Trigonal TiW2S3Se3 from first principles

This crystal was modelled from TiSn2S3Se3 (P3m1; itself made from SnSSe by substitution) by replacing Sn by W.

The geometry is from rev-vdW-DF2 (VASP, 450 eV cutoff) under symmetry constraints.

Computing times, on virtual CPUs of a shared server
Method | k-points | One run
rev-vdW-DF2 (VASP) | 10×10×2 | 1.9 min on 8 CPUs
revTPSS (VASP) | 10×10×2 | 8.2 min on 2 CPUs
HSE06 (VASP) | 6×6×1 | 8.9 min on 6 CPUs
One run is the wall time to compute the 9-atom cell from scratch, at fixed geometry with those k-points, plus any analysis of its bands, orbitals and charges, which differs between methods.

A machine-learned potential finds that this structure, once disturbed, distorts and gains at least 91 meV per atom. The density of states is a broadened average over interpolated bands, and can be 20% or more from the value at the Fermi level itself. The formation energy's elemental references include the S8 molecule.

The crystal is trigonal (P3m1). Its primitive cell in POSCAR format:
TiW2S3Se3
1.0
2.8749 0 -1.6598
-2.8749 0 -1.6598
0 18.2403 0
S Ti Se W
3 1 3 2
Direct
0.6667 0.3333 0.9114
0.6667 0.3333 0.5835
0.6667 0.3333 0.2505
0.3333 0.6667 0.6617
0 0 0.753
0 0 0.4266
0 0 0.0874
0.3333 0.6667 0.9934
0.3333 0.6667 0.3325

Property | rev-vdW-DF2
Formation energy (eV/atom) | −0.754
Volume per atom (Å³) | 19.34
Density of states at E_F (states/eV per atom) | 0.35

It has no band gap in rev-vdW-DF2, and the states at the Fermi level are mainly W d and Ti d.